Relaxed structures: SrB2NbO6

One point defect at a time was put into SrB2NbO6: B vacancy; O vacancy. The perfect cell has 30 atoms. Its lattice was held, and the atoms relaxed.

SrB2NbO6 (R-3), relaxed in r2SCAN:
{"group": "R-3", "cell": {"a": 5.057, "c": 16.107}, "sites": [["B", "6c", 0, 0, 0.2381], ["Nb", "3b", 0, 0, 0.5], ["O", "18f", 0.0365, 0.6059, 0.9059], ["Sr", "3a", 0, 0, 0]]}

SrB2NbO6 (R-3), relaxed in PBEsol:
{"group": "R-3", "cell": {"a": 5.039, "c": 16.029}, "sites": [["B", "6c", 0, 0, 0.2382], ["Nb", "3b", 0, 0, 0.5], ["O", "18f", 0.0355, 0.6086, 0.906], ["Sr", "3a", 0, 0, 0]]}

A neutral B vacancy in SrB2NbO6 (R-3), 30-atom cell, relaxed in r2SCAN:
29
Lattice="-0.0139 -2.8508 -5.4058 0.0754 -5.9071 5.2937 -7.6158 4.3251 0.104" pbc="T T T"
O -3.728 -0.314 -3.893
O -6.002 -1.026 -3.793
B -5.079 0.007 -3.791
Nb -7.558 -1.566 -2.592
Nb -2.624 -1.424 -2.634
B 0.009 -2.903 -1.63
O -1.324 -2.597 -1.615
O -7.213 0.11 -1.516
O -4.519 -4.585 -1.396
O -6.733 -2.553 -1.401
O -3.874 -1.635 -1.417
O -6.666 2.411 -1.417
Sr -7.456 -4.433 0.04
Sr -2.521 -4.297 -0.017
Sr -5.125 -0.132 0.08
O -0.881 -6.85 1.348
O -0.305 -4.525 1.391
O -1.209 -1.804 1.405
B 0.047 -5.875 1.46
O -5.405 -4.609 1.513
O -3.499 -2.47 1.506
B -2.519 -1.476 1.52
O -6.221 -1.845 1.645
O -2.952 -0.164 1.556
Nb -4.961 -2.927 2.804
O -1.824 -5.667 3.656
O -3.839 -4.385 3.748
B -2.463 -4.449 3.71
O -1.726 -3.283 3.68

A neutral B vacancy in SrB2NbO6 (R-3), 30-atom cell, relaxed in PBEsol:
29
Lattice="-0.0138 -2.8406 -5.3796 0.0751 -5.8856 5.2679 -7.5882 4.3094 0.1036" pbc="T T T"
O -3.704 -0.305 -3.881
O -5.978 -1.032 -3.779
B -5.059 0.008 -3.775
Nb -2.615 -1.418 -2.62
B 0.009 -2.892 -1.619
O -1.33 -2.595 -1.598
O -7.174 0.104 -1.503
O -4.487 -4.562 -1.387
O -6.713 -2.566 -1.395
O -3.877 -1.616 -1.407
O -6.644 2.417 -1.408
Sr -7.432 -4.413 0.041
Sr -2.514 -4.286 -0.022
Sr -5.101 -0.129 0.081
O -0.878 -6.841 1.346
O -0.318 -4.504 1.377
O -1.19 -1.791 1.404
B 0.045 -5.853 1.452
O -5.396 -4.585 1.506
O -3.482 -2.475 1.491
B -2.507 -1.472 1.512
O -2.95 -0.161 1.547
O -6.19 -1.831 1.63
Nb -4.943 -2.917 2.788
Nb -7.517 1.28 2.797
O -1.807 -5.651 3.641
O -3.835 -4.376 3.731
B -2.455 -4.432 3.695
O -1.722 -3.26 3.665

A neutral O vacancy in SrB2NbO6 (R-3), 30-atom cell, relaxed in r2SCAN:
29
Lattice="-0.0139 -2.8508 -5.4058 0.0754 -5.9071 5.2937 -7.6158 4.3251 0.104" pbc="T T T"
O -5.957 -0.989 -3.758
O -3.723 -0.188 -3.846
B -5.081 0.07 -3.765
Nb -2.469 -1.406 -2.784
B -5.034 -2.858 -1.553
O -1.371 -2.612 -1.565
O -4.083 -1.874 -1.596
O -4.66 -4.187 -1.55
B -0.037 -2.948 -1.526
O -7.311 0.049 -1.461
O -2.152 0.142 -1.547
O -6.359 -2.508 -1.422
O -6.663 2.301 -1.225
Sr -2.54 -4.406 -0.129
Sr -5.146 0.001 -0.058
O -3.602 -2.439 1.419
O -1.259 -1.946 1.414
O -5.509 -4.561 1.536
B -2.59 -1.529 1.46
O -2.866 -0.172 1.473
O -0.736 -6.894 1.552
O 0.038 -4.696 1.618
B -7.177 -1.736 1.814
Nb 0.03 -3.013 2.579
Nb -5.313 -2.833 2.605
B -2.548 -4.449 3.768
O -1.559 -3.466 3.762
O -3.851 -4.149 3.878
Sr -7.531 -1.521 5.305

A neutral O vacancy in SrB2NbO6 (R-3), 30-atom cell, relaxed in PBEsol:
29
Lattice="-0.0138 -2.8406 -5.3796 0.0751 -5.8856 5.2679 -7.5882 4.3094 0.1036" pbc="T T T"
O -5.932 -0.991 -3.751
O -3.693 -0.181 -3.828
B -5.055 0.073 -3.748
Nb -2.462 -1.404 -2.764
O -1.381 -2.623 -1.557
O -4.079 -1.861 -1.588
O -4.622 -4.191 -1.504
B -5.018 -2.864 -1.545
B -0.034 -2.93 -1.524
O -7.253 0.055 -1.463
O -2.144 0.137 -1.519
O -6.353 -2.528 -1.432
O -6.652 2.332 -1.229
Sr -2.516 -4.394 -0.121
Sr -5.131 -0.011 -0.045
O -3.593 -2.446 1.417
O -1.25 -1.929 1.397
O -5.487 -4.535 1.535
B -2.584 -1.521 1.45
O -2.879 -0.166 1.466
O -0.739 -6.862 1.558
O 0.04 -4.675 1.592
B -7.144 -1.73 1.785
Nb 0.032 -3 2.556
Nb -5.278 -2.822 2.595
O -1.56 -3.44 3.732
B -2.547 -4.432 3.753
O -3.859 -4.139 3.857
Sr -7.496 -1.503 5.293
